Relaxed structures: CuSbOS

Hydrostatic pressure was applied to CuSbOS. The atoms and the lattice relaxed at each pressure.

CuSbOS (R3m), at 2 GPa, relaxed in PBE (VASP):
{"group": "R3m", "cell": {"a": 3.884, "c": 15.804}, "sites": [["Cu", "3a", 0, 0, 0.5548], ["O", "3a", 0, 0, 0.7044], ["S", "3a", 0, 0, 0.1988], ["Sb", "3a", 0, 0, 0.0421]]}

CuSbOS (R3m), at 4 GPa, relaxed in PBE (VASP):
{"group": "R3m", "cell": {"a": 3.865, "c": 15.551}, "sites": [["Cu", "3a", 0, 0, 0.5549], ["O", "3a", 0, 0, 0.7051], ["S", "3a", 0, 0, 0.1994], ["Sb", "3a", 0, 0, 0.0406]]}

CuSbOS (R3m), at 8 GPa, relaxed in PBE (VASP):
{"group": "R3m", "cell": {"a": 3.832, "c": 15.137}, "sites": [["Cu", "3a", 0, 0, 0.4454], ["O", "3a", 0, 0, 0.2932], ["S", "3a", 0, 0, 0.7994], ["Sb", "3a", 0, 0, 0.962]]}
